Relaxed structures: NiPtAl2

Shear strain was applied to NiPtAl2 between [100] and [001]. The strain is the decrease of the right angle between them, in hundredths of a radian. Indices refer to the conventional cell of the ordered crystal (P4/mmm). On the cubic axes of the simpler crystal in which Ni and Pt aren't told apart, [001] is of the type <100> and [100] is of the type <110>. Only the atoms relaxed in the strained cells.

NiPtAl2 (P4/mmm), relaxed in rSCAN (GPAW):
{"group": "P4/mmm", "cell": {"a": 4.061, "c": 3.211}, "sites": [["Al", "2e", 0, 0.5, 0.5], ["Ni", "1a", 0, 0, 0], ["Pt", "1c", 0.5, 0.5, 0]]}

NiPtAl2 (P4/mmm), relaxed in HSE06 (VASP):
{"group": "P4/mmm", "cell": {"a": 4.099, "c": 3.143}, "sites": [["Al", "2e", 0, 0.5, 0.5], ["Ni", "1a", 0, 0, 0], ["Pt", "1c", 0.5, 0.5, 0]]}

NiPtAl2 (P4/mmm), +1.5% shear strain between [100] and [001], relaxed in r2SCAN (VASP):
{"group": "P2/m", "cell": {"a": 3.203, "b": 4.057, "c": 4.057, "beta": 90.86}, "sites": [["Al", "1e", 0.5, 0.5, 0], ["Al", "1g", 0.5, 0, 0.5], ["Ni", "1a", 0, 0, 0], ["Pt", "1f", 0, 0.5, 0.5]]}

NiPtAl2 (P4/mmm), +1.5% shear strain between [100] and [001], relaxed in PBEsol (VASP):
{"group": "P2/m", "cell": {"a": 3.197, "b": 4.056, "c": 4.056, "beta": 90.86}, "sites": [["Al", "1e", 0.5, 0.5, 0], ["Al", "1g", 0.5, 0, 0.5], ["Ni", "1a", 0, 0, 0], ["Pt", "1f", 0, 0.5, 0.5]]}

NiPtAl2 (P4/mmm), +1.5% shear strain between [100] and [001], relaxed in vdW-DF2 (VASP):
{"group": "P2/m", "cell": {"a": 3.282, "b": 4.183, "c": 4.183, "beta": 90.86}, "sites": [["Al", "1e", 0.5, 0.5, 0], ["Al", "1g", 0.5, 0, 0.5], ["Ni", "1a", 0, 0, 0], ["Pt", "1f", 0, 0.5, 0.5]]}

NiPtAl2 (P4/mmm), +1.5% shear strain between [100] and [001], relaxed in LDA (GPAW):
{"group": "P2/m", "cell": {"a": 3.171, "b": 4.025, "c": 4.025, "beta": 90.86}, "sites": [["Al", "1e", 0.5, 0.5, 0], ["Al", "1g", 0.5, 0, 0.5], ["Ni", "1a", 0, 0, 0], ["Pt", "1f", 0, 0.5, 0.5]]}

NiPtAl2 (P4/mmm), +1.5% shear strain between [100] and [001], relaxed in HSE06 (VASP):
{"group": "P2/m", "cell": {"a": 3.142, "b": 4.1, "c": 4.1, "beta": 90.86}, "sites": [["Al", "1e", 0.5, 0.5, 0], ["Al", "1g", 0.5, 0, 0.5], ["Ni", "1a", 0, 0, 0], ["Pt", "1f", 0, 0.5, 0.5]]}

NiPtAl2 (P4/mmm), +3% shear strain between [100] and [001], relaxed in r2SCAN (VASP):
{"group": "P2/m", "cell": {"a": 3.203, "b": 4.057, "c": 4.058, "beta": 91.72}, "sites": [["Al", "1e", 0.5, 0.5, 0], ["Al", "1g", 0.5, 0, 0.5], ["Ni", "1a", 0, 0, 0], ["Pt", "1f", 0, 0.5, 0.5]]}

NiPtAl2 (P4/mmm), +3% shear strain between [100] and [001], relaxed in PBEsol (VASP):
{"group": "P2/m", "cell": {"a": 3.197, "b": 4.056, "c": 4.056, "beta": 91.72}, "sites": [["Al", "1e", 0.5, 0.5, 0], ["Al", "1g", 0.5, 0, 0.5], ["Ni", "1a", 0, 0, 0], ["Pt", "1f", 0, 0.5, 0.5]]}

NiPtAl2 (P4/mmm), +3% shear strain between [100] and [001], relaxed in vdW-DF2 (VASP):
{"group": "P2/m", "cell": {"a": 3.283, "b": 4.183, "c": 4.183, "beta": 91.72}, "sites": [["Al", "1e", 0.5, 0.5, 0], ["Al", "1g", 0.5, 0, 0.5], ["Ni", "1a", 0, 0, 0], ["Pt", "1f", 0, 0.5, 0.5]]}

NiPtAl2 (P4/mmm), +3% shear strain between [100] and [001], relaxed in LDA (GPAW):
{"group": "P2/m", "cell": {"a": 3.172, "b": 4.025, "c": 4.025, "beta": 91.72}, "sites": [["Al", "1e", 0.5, 0.5, 0], ["Al", "1g", 0.5, 0, 0.5], ["Ni", "1a", 0, 0, 0], ["Pt", "1f", 0, 0.5, 0.5]]}

NiPtAl2 (P4/mmm), +3% shear strain between [100] and [001], relaxed in HSE06 (VASP):
{"group": "P2/m", "cell": {"a": 3.143, "b": 4.1, "c": 4.1, "beta": 91.72}, "sites": [["Al", "1e", 0.5, 0.5, 0], ["Al", "1g", 0.5, 0, 0.5], ["Ni", "1a", 0, 0, 0], ["Pt", "1f", 0, 0.5, 0.5]]}

NiPtAl2 (P4/mmm), +4.5% shear strain between [100] and [001], relaxed in r2SCAN (VASP):
{"group": "P2/m", "cell": {"a": 3.204, "b": 4.057, "c": 4.058, "beta": 92.58}, "sites": [["Al", "1e", 0.5, 0.5, 0], ["Al", "1g", 0.5, 0, 0.5], ["Ni", "1a", 0, 0, 0], ["Pt", "1f", 0, 0.5, 0.5]]}

NiPtAl2 (P4/mmm), +4.5% shear strain between [100] and [001], relaxed in PBEsol (VASP):
{"group": "P2/m", "cell": {"a": 3.198, "b": 4.056, "c": 4.057, "beta": 92.58}, "sites": [["Al", "1e", 0.5, 0.5, 0], ["Al", "1g", 0.5, 0, 0.5], ["Ni", "1a", 0, 0, 0], ["Pt", "1f", 0, 0.5, 0.5]]}

NiPtAl2 (P4/mmm), +4.5% shear strain between [100] and [001], relaxed in vdW-DF2 (VASP):
{"group": "P2/m", "cell": {"a": 3.283, "b": 4.183, "c": 4.184, "beta": 92.58}, "sites": [["Al", "1e", 0.5, 0.5, 0], ["Al", "1g", 0.5, 0, 0.5], ["Ni", "1a", 0, 0, 0], ["Pt", "1f", 0, 0.5, 0.5]]}

NiPtAl2 (P4/mmm), +4.5% shear strain between [100] and [001], relaxed in LDA (GPAW):
{"group": "P2/m", "cell": {"a": 3.172, "b": 4.025, "c": 4.026, "beta": 92.58}, "sites": [["Al", "1e", 0.5, 0.5, 0], ["Al", "1g", 0.5, 0, 0.5], ["Ni", "1a", 0, 0, 0], ["Pt", "1f", 0, 0.5, 0.5]]}

NiPtAl2 (P4/mmm), +4.5% shear strain between [100] and [001], relaxed in rSCAN (GPAW):
{"group": "P2/m", "cell": {"a": 3.211, "b": 4.062, "c": 4.063, "beta": 92.58}, "sites": [["Al", "1e", 0.5, 0.5, 0], ["Al", "1g", 0.5, 0, 0.5], ["Ni", "1a", 0, 0, 0], ["Pt", "1f", 0, 0.5, 0.5]]}

NiPtAl2 (P4/mmm), +4.5% shear strain between [100] and [001], relaxed in HSE06 (VASP):
{"group": "P2/m", "cell": {"a": 3.143, "b": 4.1, "c": 4.101, "beta": 92.58}, "sites": [["Al", "1e", 0.5, 0.5, 0], ["Al", "1g", 0.5, 0, 0.5], ["Ni", "1a", 0, 0, 0], ["Pt", "1f", 0, 0.5, 0.5]]}
